Relaxed structures: HfTi3Cr3N7

The amount of O in HfTi3Cr3N7 was varied, by putting it in place of one N atom (site 6 of 7) in cells of 28 and 14 atoms. In each cell the atoms and the lattice relaxed.

HfTi3Cr3N7 (I4mm), spin-polarized, not the ground state, relaxed in PBEsol:
{"group": "I4mm", "cell": {"a": 2.996, "c": 29.234}, "sites": [["Cr", "2a", 0, 0, 0.0026], ["Cr", "2a", 0, 0, 0.2815], ["Cr", "2a", 0, 0, 0.432], ["Hf", "2a", 0, 0, 0.8585], ["N", "2a", 0, 0, 0.0713], ["N", "2a", 0, 0, 0.2132], ["N", "2a", 0, 0, 0.3568], ["N", "2a", 0, 0, 0.4989], ["N", "2a", 0, 0, 0.6419], ["N", "2a", 0, 0, 0.7843], ["N", "2a", 0, 0, 0.9336], ["Ti", "2a", 0, 0, 0.1418], ["Ti", "2a", 0, 0, 0.5684], ["Ti", "2a", 0, 0, 0.7154]]}

HfTi3Cr3N7 (I4mm), spin-polarized, not the ground state, relaxed in r2SCAN+rVV10:
{"group": "I4mm", "cell": {"a": 3.016, "c": 29.571}, "sites": [["Cr", "2a", 0, 0, 0.0017], ["Cr", "2a", 0, 0, 0.2829], ["Cr", "2a", 0, 0, 0.4318], ["Hf", "2a", 0, 0, 0.8576], ["N", "2a", 0, 0, 0.071], ["N", "2a", 0, 0, 0.214], ["N", "2a", 0, 0, 0.3572], ["N", "2a", 0, 0, 0.4997], ["N", "2a", 0, 0, 0.6421], ["N", "2a", 0, 0, 0.7836], ["N", "2a", 0, 0, 0.9321], ["Ti", "2a", 0, 0, 0.1421], ["Ti", "2a", 0, 0, 0.5709], ["Ti", "2a", 0, 0, 0.7134]]}

O substituting for N (site 6 of 7) in HfTi3Cr3N7 (I4mm), 7.14% O, spin-polarized, not the ground state, relaxed in r2SCAN:
28
Lattice="-3.0304 3.0304 0 -3.0299 -3.0299 0 1.515 1.515 14.8218" pbc="T T T"
N -1.515 -1.515 0.006
N -1.515 1.515 0.003
Cr -1.515 -1.515 2.008
N -3.03 0 2.019
O 0 0 2.026
Cr -1.515 1.515 2.008
N -1.515 -1.515 4.216
Hf -3.03 0 4.224
N -1.515 1.515 4.219
Hf 0 0 4.329
Cr -1.515 -1.515 6.443
N -3.03 0 6.422
N 0 0 6.431
Cr -1.515 1.515 6.445
N -1.515 -1.515 8.485
Ti -3.03 0 8.506
Ti 0 0 8.501
N -1.515 1.515 8.481
Ti -1.515 -1.515 10.613
N -3.03 0 10.605
N 0 0 10.604
Ti -1.515 1.515 10.607
N -1.515 -1.515 12.716
Ti -3.03 0 12.694
Ti 0 0 12.704
N -1.515 1.515 12.713
Cr -1.515 -1.515 14.709
Cr -1.515 1.515 14.767

O substituting for N (site 6 of 7) in HfTi3Cr3N7 (I4mm), 7.14% O, spin-polarized, not the ground state, relaxed in PBEsol:
28
Lattice="-2.9994 2.9994 0 -2.9993 -2.9993 0 1.4996 1.4996 14.6471" pbc="T T T"
N -1.5 -1.5 0.033
N -1.5 1.5 0.031
N -2.999 0 1.948
Cr -1.5 -1.5 1.984
O 0 0 1.983
Cr -1.5 1.5 1.981
Hf -2.999 0 4.137
N -1.5 -1.5 4.174
N -1.5 1.5 4.179
Hf 0 0 4.274
N -2.999 0 6.32
N 0 0 6.348
Cr -1.5 -1.5 6.405
Cr -1.5 1.5 6.422
Ti -2.999 0 8.341
Ti 0 0 8.349
N -1.5 -1.5 8.409
N -1.5 1.5 8.407
Ti -1.5 -1.5 10.5
N -2.999 0 10.487
N 0 0 10.487
Ti -1.5 1.5 10.484
N -1.5 -1.5 12.543
N -1.5 1.5 12.549
Ti -2.999 0 12.621
Ti 0 0 12.622
Cr -1.5 -1.5 14.476
Cr -1.5 1.5 14.566

O substituting for N (site 6 of 7) in HfTi3Cr3N7 (I4mm), 7.14% O, spin-polarized, not the ground state, relaxed in r2SCAN+rVV10:
28
Lattice="-3.023 3.023 0 -3.0227 -3.0227 0 1.5114 1.5114 14.7864" pbc="T T T"
N -1.511 -1.511 0.01
N -1.512 1.512 0.008
Cr -1.511 -1.511 2.008
N -3.023 0 2.01
O 0 0 2.02
Cr -1.512 1.512 2.007
N -1.511 -1.511 4.209
Hf -3.023 0 4.211
N -1.512 1.512 4.209
Hf 0 0 4.315
Cr -1.511 -1.511 6.422
N -3.023 0 6.404
N 0 0 6.413
Cr -1.512 1.512 6.426
N -1.511 -1.511 8.463
Ti -3.023 0 8.482
Ti 0 0 8.477
N -1.512 1.512 8.46
Ti -1.511 -1.511 10.588
N -3.023 0 10.58
N 0 0 10.58
Ti -1.512 1.512 10.581
N -1.511 -1.511 12.687
Ti -3.023 0 12.668
Ti 0 0 12.678
N -1.512 1.512 12.683
Cr -1.511 -1.511 14.677
Cr -1.512 1.512 14.734

O substituting for N (site 6 of 7) in HfTi3Cr3N7 (I4mm), 14.3% O, spin-polarized, not the ground state, relaxed in r2SCAN:
14
Lattice="0 -3.0366 0 -3.0366 0 0 1.5183 -1.5183 -14.8476" pbc="T T T"
N 0 -3.037 -14.842
Cr 0 -3.037 -12.842
O -1.518 -1.518 -12.816
N 0 -3.037 -10.649
Hf -1.518 -1.518 -10.505
Cr 0 -3.037 -8.387
N -1.518 -1.518 -8.401
N 0 -3.037 -6.343
Ti -1.518 -1.518 -6.337
Ti 0 -3.037 -4.216
N -1.518 -1.518 -4.23
N 0 -3.037 -2.113
Ti -1.518 -1.518 -2.133
Cr 0 -3.037 -0.119

O substituting for N (site 6 of 7) in HfTi3Cr3N7 (I4mm), 14.3% O, spin-polarized, not the ground state, relaxed in PBEsol:
14
Lattice="0 -3.0054 0 -3.0054 0 0 1.5027 -1.5027 -14.686" pbc="T T T"
N 0 -3.005 -14.657
Cr 0 -3.005 -12.712
O -1.503 -1.503 -12.691
N 0 -3.005 -10.535
Hf -1.503 -1.503 -10.396
Cr 0 -3.005 -8.252
N -1.503 -1.503 -8.316
N 0 -3.005 -6.252
Ti -1.503 -1.503 -6.314
Ti 0 -3.005 -4.163
N -1.503 -1.503 -4.176
N 0 -3.005 -2.115
Ti -1.503 -1.503 -2.049
Cr 0 -3.005 -0.175

O substituting for N (site 6 of 7) in HfTi3Cr3N7 (I4mm), 14.3% O, spin-polarized, not the ground state, relaxed in r2SCAN+rVV10:
14
Lattice="0 -3.0292 0 -3.0292 0 0 1.5146 -1.5146 -14.8112" pbc="T T T"
N 0 -3.029 -14.802
Cr 0 -3.029 -12.807
O -1.515 -1.515 -12.783
N 0 -3.029 -10.621
Hf -1.515 -1.515 -10.483
Cr 0 -3.029 -8.373
N -1.515 -1.515 -8.381
N 0 -3.029 -6.33
Ti -1.515 -1.515 -6.323
Ti 0 -3.029 -4.207
N -1.515 -1.515 -4.22
N 0 -3.029 -2.107
Ti -1.515 -1.515 -2.126
Cr 0 -3.029 -0.116
